Relaxed structures: BeSiN2

In BeSiN2, one Be atom in 8 was replaced by Mn, Sn or Ir. All runs used one cell of 32 atoms, in which the atoms and the lattice relaxed.

Mn substituting for Be in BeSiN2 (Pna21), 1 in 8, spin-polarized, relaxed in HSE06:
32
Lattice="-5.0194 0.0008 -4.7219 5.0144 0.001 -4.7166 0.0024 -5.8194 4.7204" pbc="T T T"
Be -0.447 -0.768 -7.104
N -0.539 -0.93 -5.381
N -0.374 -3.632 -5.274
N 2.062 -2.127 -5.295
Be 0.423 -5.089 -4.71
Si 0.421 -2.201 -4.725
Si -2.121 -0.781 -4.732
Si 2.961 -0.725 -4.727
N -4.624 -2.223 -2.964
N 0.396 -2.181 -2.976
N -2.109 -0.724 -2.979
N 2.884 -0.699 -2.968
N 0.438 -5.051 -2.885
N -2.099 -3.668 -2.942
N 2.958 -3.64 -2.94
Si 2.128 -5.084 -2.403
Si -0.444 -3.597 -2.4
Be -2.935 -2.18 -2.366
Be 2.08 -2.177 -2.369
Si -2.916 -5.091 -2.317
Be -0.412 -0.731 -2.312
N 2.313 -5.098 -0.678
N -0.52 -3.44 -0.676
N -2.867 -5.12 -0.565
N 2.042 -2.191 -0.576
N -0.399 -0.73 -0.527
Mn 0.398 -5.095 -0.022
Be -2.104 -3.597 -0.007
Be 2.954 -3.645 -0.004
Si 0.407 -2.162 0.001
N 0.426 -5.077 1.992
Si -0.425 -3.626 2.413

Mn substituting for Be in BeSiN2 (Pna21), 1 in 8, spin-polarized, relaxed in PBEsol:
32
Lattice="-5.0232 0.0008 -4.7329 5.0193 0.0006 -4.7288 0.0021 -5.8156 4.7317" pbc="T T T"
Be -0.439 -0.758 -7.125
N -0.524 -0.904 -5.395
N -0.381 -3.628 -5.286
N 2.072 -2.139 -5.314
Be 0.421 -5.087 -4.726
Si 0.428 -2.193 -4.734
Si -2.116 -0.77 -4.74
Si 2.96 -0.729 -4.736
N -2.104 -3.66 -2.953
N 2.952 -3.631 -2.951
N -4.623 -2.214 -2.967
N 0.4 -2.177 -2.976
N -2.107 -0.729 -2.98
N 2.893 -0.704 -2.97
N 0.434 -5.058 -2.911
Si 2.123 -5.082 -2.409
Si -0.442 -3.603 -2.407
Be -2.936 -2.181 -2.37
Be 2.084 -2.175 -2.372
Si -2.92 -5.089 -2.326
Be -0.418 -0.736 -2.32
N 2.297 -5.089 -0.674
N -0.513 -3.463 -0.671
N -2.88 -5.11 -0.566
N 2.054 -2.19 -0.582
N -0.4 -0.731 -0.536
Mn 0.409 -5.091 -0.003
Be -2.107 -3.604 -0.004
Be 2.951 -3.635 -0.002
Si 0.414 -2.168 0.003
N 0.419 -5.08 1.984
Si -0.43 -3.62 2.417

Mn substituting for Be in BeSiN2 (Pna21), 1 in 8, spin-polarized, relaxed in r2SCAN:
32
Lattice="-5.0256 0.001 -4.7342 5.0209 0.0006 -4.7292 0.0026 -5.8271 4.7327" pbc="T T T"
Be -0.446 -0.767 -7.121
N -0.537 -0.926 -5.392
N -0.374 -3.634 -5.292
N 2.064 -2.131 -5.308
Be 0.422 -5.096 -4.726
Si 0.422 -2.203 -4.736
Si -2.122 -0.777 -4.742
Si 2.962 -0.727 -4.737
N -4.631 -2.226 -2.973
N 0.395 -2.187 -2.985
N -2.113 -0.723 -2.988
N 2.888 -0.699 -2.977
N 0.441 -5.058 -2.895
N -2.099 -3.674 -2.949
N 2.962 -3.647 -2.946
Si 2.129 -5.091 -2.407
Si -0.442 -3.605 -2.404
Be -2.938 -2.183 -2.372
Be 2.083 -2.18 -2.375
Si -2.918 -5.098 -2.325
Be -0.413 -0.733 -2.32
N 2.312 -5.106 -0.679
N -0.515 -3.45 -0.678
N -2.871 -5.127 -0.572
N 2.045 -2.189 -0.576
N -0.403 -0.734 -0.528
Mn 0.401 -5.102 -0.017
Be -2.105 -3.605 -0.006
Be 2.957 -3.649 -0.004
Si 0.409 -2.167 0.003
N 0.428 -5.083 1.994
Si -0.424 -3.631 2.417

Sn substituting for Be in BeSiN2 (Pna21), 1 in 8, relaxed in HSE06:
32
Lattice="-5.0574 -0.0437 -4.771 5.0717 0.0079 -4.786 -0.037 -5.8022 4.7566" pbc="T T T"
Be -0.488 -0.817 -7.252
N -0.705 -1.029 -5.58
N 2.113 -2.174 -5.42
N -0.354 -3.58 -5.289
Be 0.39 -5.094 -4.796
Si 0.465 -2.114 -4.768
Si -2.211 -0.848 -4.812
Si 2.919 -0.71 -4.801
N -2.116 -0.748 -3.062
N -2.12 -3.7 -2.974
N 2.986 -3.577 -3.046
N -4.676 -2.269 -3
N 0.378 -2.185 -2.991
N 2.894 -0.667 -3.024
N 0.455 -5.07 -2.934
Si 2.188 -5.048 -2.533
Si -0.443 -3.633 -2.463
Be -2.967 -2.209 -2.405
Be 2.068 -2.156 -2.418
Si -2.971 -5.101 -2.321
Si 4.58 -3.55 -2.27
Be -0.442 -0.748 -2.275
N 2.536 -4.994 -0.863
N -0.48 -3.565 -0.672
N -2.944 -5.137 -0.572
N 1.995 -2.208 -0.586
N -0.45 -0.783 -0.506
Sn 0.491 -5.288 0.019
Be -2.145 -3.605 -0.029
Be 3.03 -3.594 -0.038
Si 0.375 -2.188 0.019
N 0.355 -5.01 2.149

Sn substituting for Be in BeSiN2 (Pna21), 1 in 8, relaxed in PBEsol:
32
Lattice="-5.0646 -0.0412 -4.7833 5.087 0.004 -4.8068 -0.0374 -5.8178 4.7723" pbc="T T T"
Be -0.471 -0.817 -7.274
N -0.675 -1.031 -5.586
N 2.109 -2.154 -5.435
N -0.352 -3.604 -5.297
Be 0.405 -5.12 -4.817
Si 0.461 -2.151 -4.787
Si -2.203 -0.85 -4.825
Si 2.959 -0.704 -4.821
N 2.985 -3.581 -3.073
N -2.122 -0.764 -3.071
N -2.135 -3.705 -2.991
N -4.682 -2.284 -2.997
N 0.385 -2.18 -3.009
N 2.905 -0.675 -3.034
N 0.453 -5.089 -2.946
Si 2.199 -5.07 -2.551
Si -0.449 -3.638 -2.479
Be -2.981 -2.209 -2.411
Be 2.078 -2.166 -2.433
Si -2.984 -5.117 -2.333
Si 4.577 -3.582 -2.277
Be -0.449 -0.749 -2.278
N 2.604 -5.016 -0.896
N -0.512 -3.543 -0.69
N -2.941 -5.145 -0.569
N 2.012 -2.225 -0.6
N -0.429 -0.783 -0.499
Sn 0.501 -5.262 0.017
Be -2.154 -3.602 -0.03
Be 3.032 -3.61 -0.037
Si 0.386 -2.2 0.024
N 0.334 -5.05 2.19

Sn substituting for Be in BeSiN2 (Pna21), 1 in 8, relaxed in r2SCAN:
32
Lattice="-5.0679 -0.0429 -4.7887 5.0808 0.0094 -4.8022 -0.0367 -5.8167 4.7749" pbc="T T T"
Be -0.492 -0.819 -7.277
N -0.711 -1.033 -5.603
N 2.113 -2.177 -5.437
N -0.356 -3.586 -5.313
Be 0.392 -5.102 -4.811
Si 0.461 -2.117 -4.784
Si -2.216 -0.846 -4.829
Si 2.922 -0.711 -4.816
N 2.994 -3.587 -3.052
N -2.12 -0.747 -3.075
N -2.122 -3.709 -2.982
N -4.686 -2.274 -3.013
N 0.377 -2.192 -3.003
N 2.898 -0.667 -3.036
N 0.457 -5.078 -2.943
Si 2.192 -5.06 -2.537
Si -0.444 -3.641 -2.467
Be -2.973 -2.213 -2.414
Be 2.072 -2.161 -2.426
Si -2.974 -5.111 -2.328
Si 4.594 -3.558 -2.28
Be -0.441 -0.751 -2.283
N 2.536 -5.009 -0.863
N -0.484 -3.567 -0.675
N -2.948 -5.149 -0.576
N 1.998 -2.211 -0.585
N -0.454 -0.786 -0.507
Sn 0.491 -5.3 0.02
Be -2.15 -3.613 -0.027
Be 3.036 -3.603 -0.04
Si 0.376 -2.192 0.02
N 0.361 -5.022 2.161

Ir substituting for Be in BeSiN2 (Pna21), 1 in 8, spin-polarized, relaxed in HSE06:
32
Lattice="-5.0296 0.0016 -4.747 5.0286 0.0021 -4.7458 0.0002 -5.8222 4.7487" pbc="T T T"
Be -0.446 -0.769 -7.162
N -0.563 -0.957 -5.446
N -0.372 -3.619 -5.297
N 2.068 -2.125 -5.334
Si -2.131 -0.774 -4.757
Si 2.966 -0.727 -4.751
Be 0.422 -5.09 -4.748
Si 0.432 -2.19 -4.749
N -2.105 -3.673 -2.964
N 2.966 -3.63 -2.966
N -4.634 -2.229 -2.983
N 0.395 -2.178 -2.997
N -2.115 -0.727 -3.004
N 2.892 -0.697 -2.989
N 0.446 -5.052 -2.913
Si 2.139 -5.08 -2.437
Si -0.444 -3.602 -2.431
Be -2.944 -2.183 -2.382
Be 2.081 -2.172 -2.384
Si -2.916 -5.094 -2.324
Be -0.421 -0.743 -2.306
N 2.378 -5.087 -0.715
N -0.542 -3.423 -0.705
N -2.872 -5.118 -0.567
N 2.043 -2.188 -0.583
N -0.403 -0.743 -0.516
Ir 0.427 -5.112 0.049
Be -2.109 -3.6 -0.01
Be 2.965 -3.635 -0.007
Si 0.412 -2.175 0.007
N 0.412 -5.088 2.1
Si -0.438 -3.616 2.44

Ir substituting for Be in BeSiN2 (Pna21), 1 in 8, spin-polarized, relaxed in PBEsol:
32
Lattice="-5.0346 0.0015 -4.7605 5.0361 0.0031 -4.762 -0.0017 -5.82 4.7641" pbc="T T T"
Be -0.437 -0.759 -7.192
N -0.554 -0.937 -5.472
N 2.08 -2.136 -5.36
N -0.379 -3.612 -5.309
Be 0.421 -5.088 -4.767
Si 0.441 -2.176 -4.76
Si -2.128 -0.763 -4.771
Si 2.963 -0.728 -4.764
N -2.111 -3.664 -2.977
N 2.962 -3.619 -2.983
N -4.634 -2.221 -2.986
N 0.4 -2.173 -2.999
N -2.114 -0.733 -3.009
N 2.903 -0.702 -2.994
N 0.442 -5.059 -2.936
Si 2.138 -5.077 -2.45
Si -0.443 -3.606 -2.442
Be -2.947 -2.184 -2.388
Be 2.084 -2.168 -2.389
Si -2.923 -5.092 -2.337
Be -0.431 -0.752 -2.31
N 2.373 -5.075 -0.72
N -0.538 -3.446 -0.704
N -2.886 -5.108 -0.569
N 2.054 -2.187 -0.591
N -0.406 -0.747 -0.522
Be -2.112 -3.607 -0.009
Be 2.961 -3.623 -0.005
Si 0.419 -2.187 0.009
Ir 0.447 -5.119 0.084
N 0.398 -5.093 2.115
Si -0.447 -3.606 2.449

Ir substituting for Be in BeSiN2 (Pna21), 1 in 8, spin-polarized, relaxed in r2SCAN:
32
Lattice="-5.0379 0.0023 -4.7624 5.0363 0.001 -4.7606 0.0015 -5.8333 4.7635" pbc="T T T"
Be -0.446 -0.77 -7.185
N -0.565 -0.96 -5.466
N 2.07 -2.13 -5.35
N -0.372 -3.623 -5.318
Be 0.423 -5.1 -4.766
Si 0.433 -2.192 -4.763
Si -2.134 -0.772 -4.773
Si 2.967 -0.73 -4.764
N -2.105 -3.681 -2.973
N 2.972 -3.639 -2.974
N -4.642 -2.233 -2.994
N 0.394 -2.185 -3.009
N -2.12 -0.726 -3.016
N 2.897 -0.698 -3
N 0.449 -5.061 -2.921
Si 2.144 -5.091 -2.444
Si -0.443 -3.61 -2.437
Be -2.948 -2.186 -2.39
Be 2.084 -2.176 -2.392
Si -2.918 -5.104 -2.333
Be -0.423 -0.746 -2.313
N 2.383 -5.099 -0.721
N -0.542 -3.428 -0.711
N -2.875 -5.128 -0.574
N 2.046 -2.189 -0.584
N -0.407 -0.747 -0.516
Be -2.112 -3.608 -0.011
Be 2.969 -3.643 -0.008
Si 0.413 -2.181 0.008
Ir 0.431 -5.122 0.061
N 0.415 -5.099 2.114
Si -0.436 -3.622 2.447
